Computed properties of Ir7Al (I4/mmm)

Ir7Al was derived from Ni7Al (I4/mmm) by replacing Ni by Ir.

How was it computed?
PBEsol: plane-wave DFT (our DFT code), gave the structure
HSE06: hybrid DFT (our DFT code), relaxed for itself
SevenNet-l3i5: machine-learned potential, relaxed for itself
HSE12: hybrid DFT (our DFT code), relaxed for itself

Computing times, on virtual CPUs of a shared Intel Xeon server
Method | k-points | One run
PBEsol (our DFT code) | 10×10×10 | 64 s on 1 CPU
r2SCAN (VASP) | 10×10×10 | not given
MS0 (VASP) | 10×10×10 | not given
HSE12 (our DFT code) | 8×8×8 | 2.1 min on 8 CPUs
HSE06 (our DFT code) | 8×8×8 | 88 s on 8 CPUs
SevenNet-l3i5 | n/a | 1 s on 1 CPU
One run is the wall time to compute the 8-atom cell from scratch, at fixed geometry with those k-points, plus any analysis of its bands, orbitals and charges, which differs between methods.

HSE06 tends to make a metal's bands too wide and its moments too large, so a GGA is often nearer to measurement. HSE12 tends to make a metal's bands too wide and its moments too large, so a GGA is often nearer to measurement. HSE12 is a refit of the screened hybrid HSE06, with more exact exchange. The density of states is a broadened average over interpolated bands, and can be 20% or more from the value at the Fermi level itself.

What does the calculation predict?
Property | PBEsol | HSE06 | SevenNet-l3i5 | HSE12
Formation energy (eV/atom) | −0.177 | −0.242 | −0.225 | n/a
Volume per atom (Å³) | 14.01 | 13.95 | 14.41 | 13.89
Bulk modulus (GPa) | n/a | n/a | 342 | n/a
Density of states at E_F (states/eV per atom) | 0.77 | 0.53 | n/a | 0.46
Highest phonon at Γ (cm⁻¹) | 281 | n/a | 255 | n/a

It has no band gap in PBEsol, and the states at the Fermi level are mainly Ir d. It has none in HSE12 or HSE06 either.

What is known of its stability?
At 0 K, PBEsol finds no imaginary vibration at the zone centre.

Where are the atoms?
data_Ir7Al
_symmetry_space_group_name_H-M 'I4/mmm'
_symmetry_Int_Tables_number 139
_cell_length_a 3.816
_cell_length_b 3.816
_cell_length_c 15.389
_cell_angle_alpha 90
_cell_angle_beta 90
_cell_angle_gamma 90
loop_
_atom_site_label
_atom_site_fract_x
_atom_site_fract_y
_atom_site_fract_z
Al1 0 0 0.5
Ir1 0 0 0
Ir2 0 0 0.2496
Ir3 0 0.5 0.1267